Relaxed structures: HfC

In HfC, a fraction x of the C atoms was replaced by B. Every composition used one cell of 16 atoms with 8 of these sites, and the atoms and the lattice relaxed.

HfC (Fm-3m), relaxed in r2SCAN (VASP):
{"group": "Fm-3m", "cell": {"a": 4.634}, "sites": [["C", "4b", 0, 0, 0.5], ["Hf", "4a", 0, 0, 0]]}

Hf8B3C5 (I4/mmm), relaxed in PBEsol (VASP):
{"group": "I4/mmm", "cell": {"a": 6.6, "c": 9.334}, "sites": [["B", "2b", 0, 0, 0.5], ["B", "4c", 0, 0.5, 0], ["C", "2a", 0, 0, 0], ["C", "8f", 0.25, 0.25, 0.25], ["Hf", "4d", 0, 0.5, 0.25], ["Hf", "4e", 0, 0, 0.2468], ["Hf", "8h", 0.2459, 0.2459, 0]]}

Hf8B5C3 (I4/mmm), relaxed in PBEsol (VASP):
{"group": "I4/mmm", "cell": {"a": 6.671, "c": 9.422}, "sites": [["B", "2b", 0, 0, 0.5], ["B", "8f", 0.25, 0.25, 0.25], ["C", "2a", 0, 0, 0], ["C", "4c", 0, 0.5, 0], ["Hf", "4d", 0, 0.5, 0.25], ["Hf", "4e", 0, 0, 0.2437], ["Hf", "8h", 0.2451, 0.2451, 0]]}

HfB (Fm-3m), relaxed in r2SCAN (VASP):
{"group": "Fm-3m", "cell": {"a": 4.822}, "sites": [["B", "4b", 0, 0, 0.5], ["Hf", "4a", 0, 0, 0]]}
